Relaxed structures: CaCu3O4

One point defect at a time was put into CaCu3O4: O vacancy; Ca vacancy. The perfect cell has 32 atoms. Its lattice was held, and the atoms relaxed.

CaCu3O4 (Pm-3n), relaxed in r2SCAN:
{"group": "Pm-3n", "cell": {"a": 5.538}, "sites": [["Ca", "2a", 0, 0, 0], ["Cu", "6c", 0, 0.5, 0.25], ["O", "8e", 0.25, 0.25, 0.25]]}

CaCu3O4 (Pm-3n), relaxed in r2SCAN+rVV10:
{"group": "Pm-3n", "cell": {"a": 5.52}, "sites": [["Ca", "2a", 0, 0, 0], ["Cu", "6c", 0, 0.5, 0.25], ["O", "8e", 0.25, 0.25, 0.25]]}

A neutral O vacancy in CaCu3O4 (Pm-3n), 32-atom cell, relaxed in r2SCAN:
{"group": "R32", "cell": {"a": 7.832, "c": 19.185}, "sites": [["Ca", "6c", 0, 0, 0.1248], ["Ca", "6c", 0, 0, 0.3713], ["Cu", "9d", 0, 0.2528, 0], ["Cu", "9e", 0, 0.2551, 0.5], ["Cu", "18f", 0.0095, 0.752, 0.2485], ["O", "3a", 0, 0, 0], ["O", "6c", 0, 0, 0.249], ["O", "9d", 0, 0.5001, 0], ["O", "9e", 0, 0.5179, 0.5], ["O", "18f", 0.0103, 0.5013, 0.2483]]}

A neutral O vacancy in CaCu3O4 (Pm-3n), 32-atom cell, relaxed in PBEsol:
{"group": "R32", "cell": {"a": 7.801, "c": 19.108}, "sites": [["Ca", "6c", 0, 0, 0.1248], ["Ca", "6c", 0, 0, 0.3714], ["Cu", "9d", 0, 0.2525, 0], ["Cu", "9e", 0, 0.2545, 0.5], ["Cu", "18f", 0.0094, 0.7521, 0.2486], ["O", "3a", 0, 0, 0], ["O", "6c", 0, 0, 0.249], ["O", "9d", 0, 0.4999, 0], ["O", "9e", 0, 0.5166, 0.5], ["O", "18f", 0.0103, 0.5014, 0.2482]]}

A neutral O vacancy in CaCu3O4 (Pm-3n), 32-atom cell, relaxed in r2SCAN+rVV10:
{"group": "R32", "cell": {"a": 7.806, "c": 19.121}, "sites": [["Ca", "6c", 0, 0, 0.1283], ["Ca", "6c", 0, 0, 0.3752], ["Cu", "9d", 0, 0.2536, 0], ["Cu", "9e", 0, 0.2527, 0.5], ["Cu", "18f", 0.009, 0.752, 0.7486], ["O", "3b", 0, 0, 0.5], ["O", "6c", 0, 0, 0.2509], ["O", "9d", 0, 0.517, 0], ["O", "9e", 0, 0.4999, 0.5], ["O", "18f", 0.01, 0.5015, 0.7484]]}

A neutral Ca vacancy in CaCu3O4 (Pm-3n), 32-atom cell, relaxed in r2SCAN:
{"group": "Fm-3", "cell": {"a": 11.077}, "sites": [["Ca", "4b", 0, 0, 0.5], ["Ca", "8c", 0.25, 0.25, 0.25], ["Cu", "48h", 0, 0.1219, 0.2455], ["O", "32f", 0.1247, 0.1247, 0.3753], ["O", "32f", 0.1272, 0.1272, 0.1272]]}

A neutral Ca vacancy in CaCu3O4 (Pm-3n), 32-atom cell, relaxed in PBEsol:
{"group": "Fm-3", "cell": {"a": 11.032}, "sites": [["Ca", "4b", 0, 0, 0.5], ["Ca", "8c", 0.25, 0.25, 0.25], ["Cu", "48h", 0, 0.1219, 0.2456], ["O", "32f", 0.1247, 0.1247, 0.3753], ["O", "32f", 0.1274, 0.1274, 0.1274]]}

A neutral Ca vacancy in CaCu3O4 (Pm-3n), 32-atom cell, relaxed in r2SCAN+rVV10:
{"group": "Fm-3", "cell": {"a": 11.04}, "sites": [["Ca", "4b", 0, 0, 0.5], ["Ca", "8c", 0.25, 0.25, 0.25], ["Cu", "48h", 0, 0.1218, 0.2456], ["O", "32f", 0.1247, 0.1247, 0.3753], ["O", "32f", 0.127, 0.127, 0.127]]}
